Computed properties of ScYN2 (P4/mmm)

This crystal was derived from ScInN2 (P4/mmm; itself made from ScN by substitution) by replacing In by Y.

The geometry is from PBE (Quantum ESPRESSO, 80 Ry cutoff) under symmetry constraints. Single-point runs followed with the hybrid PBEsol0 (VASP). Values from the machine-learned potential MACE-MPA-0 and r2SCAN (VASP) follow a separate relaxation.

Computing times, on virtual CPUs of a shared server
Method | k-points | One run
PBE (Quantum ESPRESSO) | 9×9×6 | 2.1 min on 1 CPU
r2SCAN (VASP) | 9×9×6 | not given
PBEsol0 (VASP) | 5×5×4 | not given
MACE-MPA-0 | n/a | under 1 s on 1 CPU
One run is the wall time to compute the 4-atom cell from scratch, at fixed geometry with those k-points, plus any analysis of its bands, orbitals and charges, which differs between methods.

The crystal is tetragonal (P4/mmm). Its primitive cell in extended XYZ format, in Å:
4
Lattice="3.3478 0 0 0 3.3478 0 0 0 4.7201" pbc="T T T"
N 0 0 2.36
N 1.674 1.674 0
Sc 1.674 1.674 2.36
Y 0 0 0

Y has 6 N at 2.36 to 2.37 Å; Sc has 6 N at 2.36 to 2.37 Å.

Property | PBE | PBEsol0 | MACE-MPA-0 | r2SCAN
Band gap (eV) | 0.08 | 1.63 | n/a | 0.44
Formation energy (eV/atom) | −1.748 | n/a | −1.765 | −2.033
Volume per atom (Å³) | 13.23 | n/a | 13.29 | 13.17
Bulk modulus (GPa) | 174 | n/a | 184 | 186
Harmonic-mean hole mass (m_e) | n/a | n/a | n/a | 0.36
Shear modulus (GPa) | 133 | n/a | 143 | 142
Debye temperature from elasticity (K) | 711 | n/a | 736 | 735
Highest TO phonon at Γ (cm⁻¹) | 515 | n/a | 518 | n/a

The PBE gap is so narrow that the bands may be crossed or inverted. G0W0@PBE in the program ABINIT has no result, as it failed a test of convergence. G0W0@PBE in the program VASP has no result, as it needs a gap in the underlying bands, and they have none.

At 0 K, PBE finds it unstable, with imaginary vibration at the zone centre (down to 163i cm⁻¹).